Relaxed structures: W3MoO12

In W3MoO12, one O atom in 24 (site 6 of 6) was replaced by N, F or As. All runs used one cell of 32 atoms, in which the atoms and the lattice relaxed.

As substituting for O (site 6 of 6) in W3MoO12 (P4), 1 in 24, spin-polarized, relaxed in PBEsol (VASP):
{"group": "I4", "cell": {"a": 7.507, "c": 16.463}, "sites": [["As", "2a", 0, 0, 0.0023], ["Mo", "4b", 0, 0.5, 0.3564], ["O", "2a", 0, 0, 0.2661], ["O", "2a", 0, 0, 0.5033], ["O", "2a", 0, 0, 0.7392], ["O", "4b", 0, 0.5, 0.006], ["O", "4b", 0, 0.5, 0.2507], ["O", "8c", 0.0184, 0.2523, 0.3799], ["O", "8c", 0.0205, 0.2503, 0.8626], ["O", "8c", 0.0218, 0.7494, 0.1372], ["O", "8c", 0.024, 0.7506, 0.6228], ["W", "2a", 0, 0, 0.1575], ["W", "2a", 0, 0, 0.3925], ["W", "2a", 0, 0, 0.6241], ["W", "2a", 0, 0, 0.8526], ["W", "4b", 0, 0.5, 0.1131]]}
